Relaxed structures from a DFT study of interstitial Cr in Ta3N5 (Cmcm)

They can include metastable forms and reference structures, such as a clean host or a free molecule. Learned potentials proposed many of the starting structures, and made any amorphous part.

A periodic cell (CrN100Ta60, charge +4, atomic moments summing to 1.9 μB), relaxed in r2SCAN:
161
Lattice="5.8084 -5.1308 10.2984 5.8084 -5.1308 -10.2984 13.553 5.1308 0" pbc="T T T"
Ta 15.477 -1.361 -9.655
N 13.544 -1.967 -9.54
N 6.104 -4.644 -8.985
N 9.38 -4.644 -8.988
Ta 13.557 -3.112 -7.723
Ta 9.672 -3.012 -7.732
N 11.61 -2.437 -7.721
N 15.468 -2.412 -7.721
Cr 7.743 -5.289 -7.644
N 6.192 -4.654 -6.453
N 9.295 -4.657 -6.454
N 13.565 -4.643 -6.375
N 15.473 0.497 -6.375
N 7.749 -6.825 -6.213
N 5.8 -2.005 -5.893
N 9.674 -2.006 -5.892
N 13.541 -1.967 -5.904
N 17.411 -1.931 -5.937
Ta 11.627 -1.363 -5.761
Ta 15.471 -1.361 -5.789
Ta 9.73 -6.526 -5.748
Ta 7.739 -1.35 -5.744
Ta 19.314 -1.4 -5.748
Ta 13.547 -3.764 -4.537
Ta 17.433 -3.77 -4.531
Ta 5.822 -3.724 -4.482
Ta 9.659 -3.721 -4.474
N 19.415 -3.094 -4.47
Ta 15.489 1.368 -4.538
N 3.871 -3.158 -4.389
N 11.607 -3.167 -4.404
N 15.503 -3.171 -4.413
N 7.735 -3.137 -4.357
N 13.555 1.993 -4.37
N 9.801 -5.593 -3.957
N 19.241 -0.461 -3.964
N 13.567 -5.612 -3.927
N 7.75 -0.464 -3.91
N 11.607 -0.477 -3.926
N 15.481 -0.483 -3.936
N 11.601 -7.855 -2.563
Ta 9.675 -7.11 -2.559
Ta 13.554 -7.131 -2.588
N 5.792 -2.729 -2.586
N 9.673 -2.72 -2.601
N 13.558 -2.691 -2.592
N 17.45 -2.712 -2.601
N 21.3 -2.67 -2.576
Ta 3.86 -1.986 -2.578
Ta 7.742 -1.999 -2.553
Ta 11.64 -2.01 -2.584
Ta 15.503 -2.037 -2.628
Ta 19.356 -1.981 -2.568
N 15.492 2.454 -2.57
Ta 13.548 3.143 -2.568
N 11.642 2.42 -2.543
N 15.507 -0.492 -1.279
N 9.652 -5.607 -1.232
N 13.559 -5.591 -1.236
N 17.416 -5.607 -1.219
N 21.291 -5.614 -1.21
N 3.963 -0.467 -1.185
N 7.755 -0.48 -1.216
N 11.665 -0.472 -1.234
N 19.343 -0.46 -1.242
N 9.682 -8.287 -0.756
N 13.544 -8.27 -0.777
N 7.738 -3.158 -0.759
N 11.618 -3.152 -0.777
N 15.498 -3.11 -0.765
N 19.363 -3.138 -0.774
Ta 11.63 -8.858 -0.651
N 3.836 -3.096 -0.686
Ta 15.5 1.292 -0.716
N 9.696 1.96 -0.733
N 13.61 2.031 -0.678
Ta 5.812 -3.751 -0.603
Ta 17.432 -3.752 -0.619
Ta 21.298 -3.763 -0.609
Ta 9.682 -3.749 -0.601
Ta 13.554 -3.74 -0.627
Ta 7.741 1.37 -0.609
Ta 11.633 1.366 -0.613
Ta 9.652 -6.498 0.614
Ta 13.549 -6.469 0.599
Ta 17.44 -6.488 0.615
Ta 3.916 -1.376 0.623
Ta 7.768 -1.36 0.64
Ta 11.625 -1.371 0.614
Ta 15.493 -1.397 0.62
Ta 19.356 -1.371 0.615
Ta 13.513 3.752 0.622
N 11.608 -7.115 0.75
N 15.485 -7.117 0.751
N 9.698 -1.985 0.754
N 13.562 -1.965 0.758
N 17.428 -1.968 0.757
N 21.288 -1.966 0.76
N 5.83 -1.941 0.786
N 11.606 3.194 0.79
N 1.941 -1.67 1.1
N 15.498 0.517 1.146
N 9.687 -4.652 1.222
N 5.827 -4.646 1.212
N 13.556 -4.632 1.221
N 17.426 -4.638 1.225
N 21.286 -4.634 1.228
N 7.756 0.488 1.232
N 11.599 0.48 1.216
Ta 11.619 -8.145 2.565
N 9.671 -7.567 2.576
N 13.547 -7.454 2.572
Ta 5.825 -3.14 2.578
Ta 9.691 -3.117 2.581
Ta 13.547 -3.105 2.579
Ta 17.43 -3.109 2.578
Ta 21.281 -3.106 2.576
N 3.913 -2.539 2.58
N 7.778 -2.416 2.578
N 11.629 -2.417 2.578
N 15.494 -2.373 2.577
N 19.354 -2.407 2.578
Ta 15.491 1.905 2.573
Ta 11.608 1.985 2.574
N 13.526 2.577 2.58
N 9.692 -4.655 3.933
N 5.83 -4.644 3.947
N 13.557 -4.638 3.933
N 17.419 -4.64 3.929
N 11.597 0.481 3.939
N 15.498 0.517 4.008
N 9.7 -1.986 4.403
N 13.563 -1.966 4.397
N 17.427 -1.968 4.397
N 21.29 -1.965 4.393
N 5.833 -1.935 4.369
Ta 9.656 -6.502 4.541
Ta 7.77 -1.362 4.516
Ta 11.627 -1.372 4.539
Ta 15.493 -1.395 4.536
Ta 19.356 -1.369 4.542
Ta 5.819 -3.755 5.767
Ta 9.686 -3.754 5.762
Ta 17.433 -3.753 5.771
Ta 13.556 -3.745 5.78
N 3.836 -3.09 5.838
N 7.74 -3.161 5.913
N 11.621 -3.153 5.93
N 15.499 -3.112 5.92
Ta 15.499 1.295 5.866
N 9.661 -5.611 6.388
N 11.664 -0.473 6.391
N 15.505 -0.489 6.434
N 19.339 -0.462 6.401
N 9.675 -2.715 7.748
N 13.559 -2.696 7.747
Ta 11.635 -2.014 7.738
Ta 15.501 -2.039 7.782
N 19.271 -0.463 9.121
Ta 9.662 -3.729 9.645
N 11.606 -3.169 9.557

A periodic cell (CrN100Ta60, charge +2, atomic moments summing to 3.4 μB), relaxed in r2SCAN:
161
Lattice="5.8084 -5.1308 10.2984 5.8084 -5.1308 -10.2984 13.553 5.1308 0" pbc="T T T"
Ta 15.494 -1.367 -9.677
N 13.559 -1.971 -9.538
N 6.076 -4.655 -9.03
N 9.416 -4.656 -9.033
Cr 7.743 -5.064 -7.723
Ta 13.572 -3.117 -7.724
Ta 9.695 -3.016 -7.724
N 11.633 -2.443 -7.724
N 15.498 -2.432 -7.724
N 6.078 -4.655 -6.416
N 9.415 -4.656 -6.414
N 13.563 -4.648 -6.375
N 15.481 0.485 -6.373
N 9.687 -1.975 -5.912
N 13.559 -1.971 -5.909
N 17.431 -1.956 -5.917
N 21.302 -1.98 -5.916
Ta 7.744 -1.353 -5.755
Ta 11.637 -1.362 -5.76
Ta 15.493 -1.367 -5.77
Ta 9.685 -6.527 -5.744
Ta 19.363 -1.397 -5.744
Ta 5.823 -3.753 -4.515
Ta 9.672 -3.751 -4.513
Ta 13.557 -3.763 -4.532
Ta 17.425 -3.77 -4.528
Ta 15.49 1.367 -4.53
N 3.88 -3.167 -4.398
N 11.612 -3.172 -4.405
N 15.496 -3.163 -4.393
N 7.745 -3.143 -4.383
N 19.37 -3.146 -4.397
N 13.554 1.973 -4.381
N 9.756 -5.608 -3.933
N 13.561 -5.615 -3.925
N 7.744 -0.474 -3.918
N 11.622 -0.488 -3.924
N 15.49 -0.484 -3.927
N 19.296 -0.476 -3.936
N 11.621 -7.852 -2.557
Ta 9.688 -7.145 -2.563
Ta 13.558 -7.143 -2.58
N 5.813 -2.721 -2.591
N 9.679 -2.721 -2.591
N 13.552 -2.7 -2.582
N 17.43 -2.706 -2.577
N 21.305 -2.691 -2.575
Ta 3.88 -2.014 -2.586
Ta 7.749 -2.012 -2.569
Ta 11.625 -2.02 -2.578
Ta 15.495 -2.021 -2.585
Ta 19.36 -2.015 -2.566
N 11.621 2.425 -2.572
N 15.497 2.439 -2.574
Ta 13.552 3.116 -2.583
N 9.671 -5.615 -1.228
N 13.554 -5.604 -1.231
N 17.431 -5.618 -1.225
N 21.3 -5.615 -1.222
N 3.947 -0.477 -1.216
N 7.754 -0.484 -1.224
N 11.619 -0.485 -1.231
N 15.495 -0.484 -1.236
N 19.366 -0.48 -1.231
N 9.688 -8.298 -0.75
N 13.553 -8.273 -0.765
N 7.744 -3.157 -0.761
N 11.612 -3.158 -0.766
N 15.49 -3.158 -0.767
N 19.361 -3.158 -0.768
N 3.877 -3.144 -0.755
N 9.687 1.968 -0.756
N 13.561 1.985 -0.752
Ta 11.63 -8.883 -0.635
Ta 5.817 -3.766 -0.616
Ta 9.68 -3.76 -0.614
Ta 13.55 -3.753 -0.623
Ta 17.426 -3.763 -0.621
Ta 21.297 -3.764 -0.62
Ta 7.748 1.368 -0.617
Ta 11.616 1.361 -0.621
Ta 15.494 1.356 -0.632
Ta 9.658 -6.494 0.611
Ta 13.554 -6.484 0.607
Ta 17.447 -6.492 0.612
Ta 3.877 -1.395 0.595
Ta 7.751 -1.367 0.624
Ta 11.617 -1.369 0.618
Ta 15.488 -1.385 0.61
Ta 19.355 -1.371 0.617
Ta 13.556 3.734 0.596
N 11.609 -7.105 0.764
N 15.497 -7.105 0.763
N 5.81 -1.958 0.769
N 9.682 -1.977 0.76
N 13.551 -1.972 0.757
N 17.425 -1.979 0.756
N 21.291 -1.97 0.759
N 11.624 3.175 0.768
N 15.494 3.151 0.768
N 5.807 -4.647 1.221
N 9.673 -4.65 1.225
N 13.548 -4.641 1.223
N 17.429 -4.649 1.226
N 21.288 -4.645 1.224
N 7.754 0.483 1.226
N 11.617 0.484 1.221
N 15.494 0.469 1.211
Ta 11.598 -8.146 2.574
N 9.662 -7.571 2.575
N 13.553 -7.481 2.574
Ta 5.808 -3.118 2.574
Ta 9.678 -3.112 2.574
Ta 13.547 -3.109 2.575
Ta 17.418 -3.115 2.575
Ta 21.273 -3.116 2.574
N 3.869 -2.45 2.575
N 7.745 -2.431 2.575
N 11.615 -2.425 2.575
N 15.488 -2.427 2.575
N 19.354 -2.421 2.575
Ta 11.621 2.01 2.574
Ta 15.491 1.958 2.575
N 13.564 2.679 2.575
N 9.675 -4.65 3.925
N 5.808 -4.647 3.929
N 13.549 -4.642 3.926
N 17.429 -4.649 3.924
N 11.617 0.484 3.928
N 15.495 0.469 3.938
N 11.608 -7.105 4.385
N 5.81 -1.958 4.38
N 9.682 -1.977 4.389
N 13.551 -1.972 4.392
N 17.424 -1.979 4.393
N 21.29 -1.97 4.391
Ta 9.657 -6.494 4.539
Ta 7.75 -1.367 4.526
Ta 11.616 -1.369 4.532
Ta 15.487 -1.385 4.54
Ta 19.355 -1.371 4.533
Ta 5.818 -3.766 5.764
Ta 9.681 -3.76 5.763
Ta 13.551 -3.754 5.772
Ta 17.427 -3.763 5.77
Ta 15.495 1.356 5.781
N 7.744 -3.157 5.911
N 11.613 -3.158 5.916
N 15.491 -3.158 5.917
N 3.877 -3.144 5.905
N 9.671 -5.615 6.378
N 11.618 -0.485 6.38
N 15.494 -0.484 6.385
N 19.366 -0.48 6.381
N 9.679 -2.721 7.741
N 13.552 -2.7 7.732
Ta 11.625 -2.02 7.728
Ta 15.495 -2.021 7.734
N 19.297 -0.475 9.086
N 11.612 -3.172 9.554
Ta 9.671 -3.751 9.662

A periodic cell (CrN100Ta60, atomic moments summing to 1.8 μB), relaxed in r2SCAN:
161
Lattice="5.8084 -5.1308 10.2984 5.8084 -5.1308 -10.2984 13.553 5.1308 0" pbc="T T T"
Ta 15.478 -1.367 -9.686
N 13.537 -1.95 -9.533
N 5.794 -4.647 -9.075
Ta 9.678 -3.128 -7.713
Ta 13.548 -3.109 -7.723
N 11.611 -2.396 -7.731
N 15.473 -2.428 -7.722
N 9.693 -4.669 -6.376
N 5.811 -4.649 -6.373
N 13.545 -4.643 -6.373
N 15.5 0.476 -6.374
N 9.687 -1.993 -5.901
N 13.546 -1.963 -5.909
N 17.416 -1.977 -5.9
N 21.314 -1.957 -5.939
Ta 7.743 -1.376 -5.762
Ta 11.624 -1.36 -5.758
Ta 15.486 -1.375 -5.767
Ta 19.354 -1.375 -5.779
Ta 9.68 -6.485 -5.677
Ta 5.812 -3.77 -4.536
Ta 13.555 -3.768 -4.524
Ta 17.427 -3.764 -4.542
Ta 9.685 -3.731 -4.528
Ta 15.494 1.363 -4.542
N 3.876 -3.168 -4.393
N 7.746 -3.166 -4.389
N 11.625 -3.151 -4.393
N 15.489 -3.167 -4.391
N 19.365 -3.156 -4.399
N 13.556 1.969 -4.399
N 9.68 -5.618 -3.921
N 13.557 -5.617 -3.916
N 7.765 -0.488 -3.922
N 11.624 -0.475 -3.924
N 15.488 -0.487 -3.926
N 19.356 -0.487 -3.927
N 11.625 -7.831 -2.571
Ta 13.555 -7.156 -2.576
N 5.811 -2.707 -2.567
N 9.69 -2.708 -2.589
N 13.557 -2.716 -2.571
N 17.428 -2.691 -2.583
N 21.295 -2.717 -2.568
Ta 3.875 -2.02 -2.571
Ta 7.753 -2.015 -2.567
Ta 11.624 -2.02 -2.568
Ta 15.485 -2.016 -2.582
Ta 19.372 -2.014 -2.584
N 11.605 2.427 -2.588
N 15.488 2.423 -2.568
Ta 13.546 3.111 -2.57
Ta 9.686 -7.174 -2.542
N 9.687 -5.627 -1.224
N 13.567 -5.626 -1.219
N 17.414 -5.607 -1.248
N 21.282 -5.614 -1.23
N 3.891 -0.522 -1.198
N 7.738 -0.472 -1.23
N 11.61 -0.486 -1.227
N 15.424 -0.484 -1.249
N 19.429 -0.485 -1.247
N 9.688 -8.309 -0.769
N 13.564 -8.313 -0.76
N 11.621 -3.171 -0.773
N 9.664 1.974 -0.763
Ta 5.847 -3.759 -0.679
Ta 17.422 -3.802 -0.689
N 3.873 -3.279 -0.673
N 19.35 -3.151 -0.738
N 7.781 -3.134 -0.749
N 15.499 -3.149 -0.742
Ta 15.453 1.371 -0.684
N 13.514 1.992 -0.748
Ta 11.628 -8.904 -0.617
Ta 9.689 -3.766 -0.616
Ta 13.55 -3.767 -0.612
Ta 21.296 -3.764 -0.614
Ta 7.741 1.373 -0.617
Ta 11.603 1.372 -0.616
Ta 9.697 -6.5 0.625
Ta 13.556 -6.505 0.618
Ta 17.421 -6.489 0.644
Ta 3.876 -1.384 0.62
Ta 7.756 -1.363 0.625
Ta 11.607 -1.37 0.613
Ta 15.444 -1.395 0.598
Ta 19.404 -1.395 0.6
Ta 13.538 3.758 0.624
N 11.631 -7.107 0.763
N 15.493 -7.128 0.758
N 5.828 -1.955 0.774
N 9.694 -1.985 0.762
N 13.508 -2.012 0.773
N 21.348 -2.001 0.77
N 17.424 -1.629 0.85
N 11.59 3.158 0.756
N 15.473 3.179 0.769
N 5.949 -4.657 1.237
N 9.689 -4.652 1.229
N 13.561 -4.664 1.233
N 21.296 -4.655 1.228
N 17.417 -4.57 1.177
N 3.879 0.453 1.242
N 7.75 0.497 1.224
N 11.608 0.483 1.224
N 15.349 0.474 1.233
Cr 17.426 0.464 1.304
N 3.873 -2.784 2.431
Ta 11.622 -8.251 2.574
N 9.699 -7.567 2.592
N 13.565 -7.575 2.582
Ta 5.857 -3.112 2.579
Ta 9.689 -3.119 2.58
Ta 13.539 -3.123 2.578
Ta 17.421 -3.109 2.608
Ta 21.309 -3.121 2.571
N 15.479 -2.45 2.568
N 19.37 -2.454 2.565
N 7.798 -2.371 2.585
N 11.608 -2.43 2.598
Ta 11.597 2.019 2.566
Ta 15.441 2.02 2.574
N 13.495 2.75 2.574
N 5.848 -4.658 3.934
N 9.676 -4.661 3.939
N 13.544 -4.66 3.926
N 17.417 -4.636 3.914
N 11.611 0.479 3.923
N 15.454 0.475 3.931
N 11.626 -7.1 4.391
N 5.791 -1.959 4.366
N 9.681 -1.98 4.417
N 13.547 -1.981 4.39
N 17.424 -1.958 4.389
N 21.302 -1.979 4.384
Ta 9.686 -6.518 4.532
Ta 7.747 -1.367 4.524
Ta 11.607 -1.372 4.528
Ta 15.472 -1.376 4.528
Ta 19.373 -1.378 4.531
Ta 5.81 -3.775 5.764
Ta 9.674 -3.777 5.773
Ta 13.556 -3.769 5.766
Ta 17.428 -3.752 5.784
Ta 15.489 1.357 5.763
N 3.873 -3.174 5.923
N 7.74 -3.163 5.908
N 11.613 -3.175 5.912
N 15.484 -3.16 5.899
N 9.676 -5.637 6.398
N 11.619 -0.488 6.379
N 15.483 -0.487 6.375
N 19.355 -0.489 6.377
N 9.68 -2.734 7.732
N 13.545 -2.705 7.717
Ta 11.617 -2.037 7.701
Ta 15.482 -2.02 7.72
N 19.36 -0.484 9.066
N 11.614 -3.117 9.556
Ta 9.686 -3.762 9.691

A periodic cell (CrN100Ta60, charge +6), relaxed in r2SCAN:
161
Lattice="5.8084 -5.1308 10.2984 5.8084 -5.1308 -10.2984 13.553 5.1308 0" pbc="T T T"
Ta 15.479 -1.389 -9.679
N 13.542 -2.005 -9.547
N 5.818 -4.671 -9.067
Ta 9.679 -3.107 -7.695
Ta 13.523 -3.129 -7.719
N 11.604 -2.422 -7.714
N 15.451 -2.42 -7.715
N 5.798 -4.662 -6.369
N 13.57 -4.655 -6.369
N 9.675 -4.645 -6.358
N 15.48 0.461 -6.377
N 21.332 -1.923 -6.017
N 9.674 -1.993 -5.874
N 13.541 -1.995 -5.893
N 17.405 -1.971 -5.905
Ta 7.734 -1.372 -5.773
Ta 11.623 -1.375 -5.761
Ta 15.47 -1.396 -5.769
Ta 19.294 -1.372 -5.74
Ta 9.677 -6.43 -5.632
Ta 5.804 -3.762 -4.576
Ta 15.501 1.349 -4.583
Ta 13.548 -3.756 -4.518
Ta 17.43 -3.781 -4.516
Ta 9.679 -3.696 -4.515
N 3.872 -3.16 -4.389
N 11.616 -3.161 -4.372
N 15.494 -3.164 -4.385
N 19.379 -3.145 -4.409
N 13.58 1.987 -4.385
N 7.718 -3.163 -4.349
N 9.673 -5.601 -3.9
N 13.547 -5.625 -3.922
N 7.75 -0.487 -3.92
N 11.645 -0.474 -3.923
N 15.506 -0.482 -3.917
N 19.337 -0.481 -3.916
Ta 3.864 -1.934 -2.662
N 11.616 -7.88 -2.593
Ta 13.547 -7.175 -2.584
N 9.688 -2.674 -2.572
N 13.569 -2.713 -2.577
N 17.44 -2.695 -2.567
N 21.305 -2.741 -2.591
Ta 7.8 -1.982 -2.592
Ta 11.647 -1.999 -2.576
Ta 15.493 -2.005 -2.619
Ta 19.379 -2.013 -2.617
N 11.613 2.439 -2.58
Ta 13.487 3.13 -2.6
Ta 9.686 -7.183 -2.545
N 5.762 -2.717 -2.497
N 15.524 2.405 -2.502
N 17.42 -5.65 -1.231
N 9.715 -5.65 -1.23
N 13.55 -5.647 -1.236
N 21.287 -5.635 -1.241
N 3.867 -0.554 -1.18
N 7.752 -0.505 -1.205
N 11.597 -0.497 -1.218
N 15.349 -0.5 -1.186
N 19.515 -0.503 -1.191
N 9.694 -8.318 -0.769
N 13.552 -8.312 -0.775
Ta 5.958 -3.742 -0.783
N 7.803 -3.213 -0.752
N 11.636 -3.178 -0.776
N 15.493 -3.173 -0.759
N 19.379 -3.172 -0.76
Ta 15.339 1.389 -0.78
N 13.491 1.928 -0.755
N 9.657 1.972 -0.779
Ta 11.638 -8.913 -0.62
Ta 9.739 -3.801 -0.611
Ta 13.53 -3.815 -0.644
Ta 17.431 -3.811 -0.637
Ta 21.339 -3.812 -0.638
Ta 11.551 1.344 -0.597
Ta 7.729 1.365 -0.616
N 3.871 -3.342 -0.504
Ta 15.466 -1.588 0.545
Ta 19.39 -1.584 0.543
Ta 9.708 -6.53 0.616
Ta 13.557 -6.523 0.623
Ta 17.43 -6.525 0.619
Ta 7.759 -1.36 0.618
Ta 11.605 -1.388 0.614
Ta 3.87 -1.291 0.62
Ta 13.533 3.76 0.614
N 15.488 -7.182 0.729
N 17.435 -2.065 0.735
N 11.633 -7.145 0.753
N 5.842 -2.028 0.792
N 9.694 -2.014 0.758
N 13.544 -1.982 0.767
N 21.325 -1.978 0.77
N 11.593 3.132 0.765
N 15.451 3.098 0.793
Cr 17.426 1.06 1.125
N 5.438 -4.75 1.236
N 9.742 -4.681 1.22
N 13.561 -4.669 1.206
N 17.422 -4.686 1.216
N 21.315 -4.661 1.208
N 15.865 0.379 1.238
N 7.734 0.467 1.236
N 11.555 0.459 1.231
N 3.869 0.47 1.281
N 3.872 -2.824 2.348
Ta 11.635 -8.262 2.562
N 9.699 -7.572 2.576
N 13.56 -7.549 2.58
Ta 9.76 -3.154 2.563
Ta 17.431 -3.151 2.573
Ta 13.554 -3.148 2.582
Ta 21.316 -3.144 2.566
N 7.839 -2.48 2.591
N 15.494 -2.455 2.555
N 19.378 -2.451 2.554
N 11.641 -2.436 2.581
Ta 11.531 1.98 2.575
N 13.457 2.653 2.595
Ta 6.014 -3.092 2.701
Ta 15.287 2.037 2.704
N 5.966 -4.665 3.907
N 9.71 -4.667 3.932
N 13.548 -4.667 3.921
N 17.433 -4.658 3.925
N 11.597 0.476 3.941
N 15.347 0.467 3.907
N 5.772 -1.924 4.283
N 11.619 -7.126 4.388
N 9.698 -1.984 4.399
N 13.562 -2.003 4.389
N 17.438 -1.966 4.357
N 21.309 -2.001 4.371
Ta 9.686 -6.528 4.477
Ta 11.635 -1.372 4.536
Ta 15.485 -1.407 4.515
Ta 19.379 -1.406 4.502
Ta 7.8 -1.344 4.562
Ta 9.682 -3.744 5.741
Ta 5.81 -3.789 5.786
Ta 13.553 -3.762 5.765
Ta 17.435 -3.767 5.758
Ta 15.502 1.332 5.79
N 3.876 -3.163 5.879
N 7.735 -3.161 5.888
N 11.614 -3.179 5.904
N 15.501 -3.157 5.892
N 9.661 -5.625 6.372
N 11.643 -0.497 6.38
N 15.528 -0.495 6.356
N 19.312 -0.493 6.359
N 9.674 -2.754 7.729
N 13.55 -2.721 7.71
Ta 11.627 -2.043 7.712
Ta 15.479 -2.031 7.714
N 19.366 -0.513 9.081
N 11.613 -3.193 9.519
Ta 9.682 -3.724 9.663

A periodic cell (CrN100Ta60, charge +1, atomic moments summing to 2.6 μB), relaxed in r2SCAN:
161
Lattice="5.8084 -5.1308 10.2984 5.8084 -5.1308 -10.2984 13.553 5.1308 0" pbc="T T T"
Ta 15.482 -1.367 -9.691
N 13.542 -1.957 -9.544
N 5.8 -4.647 -9.079
Ta 9.679 -3.128 -7.726
Ta 13.549 -3.107 -7.728
N 11.614 -2.402 -7.735
N 15.478 -2.419 -7.729
N 9.688 -4.666 -6.38
N 5.804 -4.647 -6.378
N 13.556 -4.64 -6.379
N 15.502 0.478 -6.377
N 9.686 -1.994 -5.907
N 13.548 -1.967 -5.912
N 17.415 -1.975 -5.903
N 21.31 -1.954 -5.948
Ta 7.744 -1.376 -5.773
Ta 11.622 -1.366 -5.765
Ta 15.486 -1.373 -5.772
Ta 19.347 -1.371 -5.782
Ta 9.682 -6.489 -5.69
Ta 5.814 -3.766 -4.543
Ta 13.558 -3.765 -4.533
Ta 17.428 -3.763 -4.546
Ta 9.687 -3.739 -4.54
Ta 15.494 1.365 -4.545
N 3.877 -3.167 -4.384
N 7.747 -3.165 -4.386
N 11.623 -3.155 -4.392
N 15.49 -3.164 -4.392
N 19.367 -3.155 -4.403
N 13.558 1.97 -4.395
N 9.683 -5.619 -3.928
N 13.558 -5.614 -3.925
N 7.761 -0.487 -3.931
N 11.622 -0.478 -3.931
N 15.485 -0.483 -3.93
N 19.362 -0.483 -3.931
N 11.624 -7.838 -2.578
Ta 9.688 -7.173 -2.553
Ta 13.558 -7.155 -2.582
N 5.815 -2.702 -2.566
N 9.688 -2.702 -2.588
N 13.56 -2.705 -2.575
N 17.43 -2.693 -2.589
N 21.297 -2.712 -2.576
Ta 3.877 -2.023 -2.586
Ta 7.762 -2.008 -2.58
Ta 11.628 -2.016 -2.576
Ta 15.49 -2.011 -2.589
Ta 19.373 -2.012 -2.592
N 11.612 2.432 -2.588
N 15.488 2.427 -2.568
Ta 13.544 3.119 -2.585
N 17.42 -5.611 -1.254
N 9.694 -5.625 -1.234
N 13.569 -5.624 -1.229
N 21.286 -5.615 -1.236
N 3.889 -0.501 -1.221
N 7.74 -0.474 -1.233
N 11.61 -0.486 -1.233
N 15.448 -0.478 -1.245
N 19.413 -0.478 -1.246
N 9.688 -8.306 -0.771
N 13.565 -8.305 -0.766
N 7.764 -3.153 -0.769
N 11.623 -3.175 -0.78
N 9.669 1.968 -0.774
N 13.535 1.973 -0.77
Ta 5.851 -3.756 -0.666
Ta 17.427 -3.807 -0.695
N 3.875 -3.207 -0.74
N 15.504 -3.145 -0.747
N 19.351 -3.145 -0.744
Ta 15.451 1.376 -0.666
Ta 11.629 -8.9 -0.626
Ta 9.696 -3.771 -0.626
Ta 13.554 -3.771 -0.623
Ta 21.301 -3.766 -0.623
Ta 7.739 1.376 -0.626
Ta 11.6 1.367 -0.624
Ta 9.7 -6.503 0.619
Ta 13.559 -6.506 0.613
Ta 17.424 -6.489 0.636
Ta 3.876 -1.382 0.59
Ta 7.761 -1.356 0.618
Ta 11.608 -1.368 0.612
Ta 15.447 -1.401 0.586
Ta 19.408 -1.401 0.585
Ta 13.535 3.767 0.618
N 9.69 -1.983 0.739
N 11.599 3.155 0.737
N 11.63 -7.111 0.755
N 15.495 -7.118 0.757
N 5.825 -1.96 0.766
N 13.515 -2.005 0.76
N 21.344 -1.997 0.763
N 15.477 3.171 0.765
N 17.428 -1.661 0.873
N 5.912 -4.656 1.232
N 9.69 -4.651 1.217
N 13.553 -4.662 1.221
N 21.3 -4.655 1.22
N 17.422 -4.578 1.171
N 3.881 0.459 1.225
N 7.748 0.496 1.219
N 11.607 0.484 1.217
N 15.39 0.474 1.231
Cr 17.427 0.351 1.534
N 3.874 -2.789 2.44
Ta 11.622 -8.248 2.57
N 9.699 -7.56 2.581
N 13.564 -7.57 2.574
Ta 5.864 -3.089 2.578
Ta 9.692 -3.116 2.568
Ta 13.541 -3.126 2.569
Ta 17.424 -3.112 2.605
Ta 21.312 -3.123 2.569
N 15.477 -2.456 2.567
N 19.378 -2.455 2.568
N 7.803 -2.37 2.573
N 11.61 -2.424 2.58
Ta 11.596 2.019 2.562
Ta 15.435 2.043 2.576
N 13.492 2.75 2.569
N 5.844 -4.656 3.92
N 9.68 -4.653 3.922
N 13.546 -4.66 3.918
N 17.421 -4.644 3.913
N 11.613 0.483 3.917
N 15.46 0.476 3.919
N 11.625 -7.104 4.39
N 5.797 -1.955 4.354
N 9.685 -1.976 4.404
N 13.547 -1.982 4.384
N 17.427 -1.963 4.384
N 21.309 -1.979 4.386
Ta 9.688 -6.504 4.524
Ta 7.757 -1.362 4.521
Ta 11.612 -1.369 4.521
Ta 15.473 -1.376 4.52
Ta 19.379 -1.377 4.519
Ta 5.814 -3.774 5.757
Ta 9.676 -3.77 5.762
Ta 13.555 -3.768 5.757
Ta 17.427 -3.756 5.769
Ta 15.489 1.355 5.756
N 3.874 -3.171 5.912
N 7.741 -3.158 5.898
N 11.616 -3.172 5.904
N 15.489 -3.162 5.899
N 9.68 -5.625 6.379
N 11.62 -0.487 6.369
N 15.482 -0.486 6.367
N 19.363 -0.486 6.368
N 9.681 -2.722 7.718
N 13.548 -2.708 7.712
Ta 11.617 -2.035 7.692
Ta 15.483 -2.019 7.713
N 19.36 -0.485 9.064
N 11.613 -3.12 9.542
Ta 9.686 -3.762 9.681
